Relaxed structures: La2O3

In La2O3, every La atom was replaced by Y, Gd or Lu. Each began in the structure of La2O3, and the atoms and the lattice relaxed within its symmetry.

Lu2O3 (P-3m1), held on the lattice of La2O3, relaxed in PBE (VASP):
{"group": "P-3m1", "cell": {"a": 3.938, "c": 6.182}, "sites": [["Lu", "2d", "1/3", "2/3", 0.2703], ["O", "1a", 0, 0, 0], ["O", "2d", "1/3", "2/3", 0.637]]}
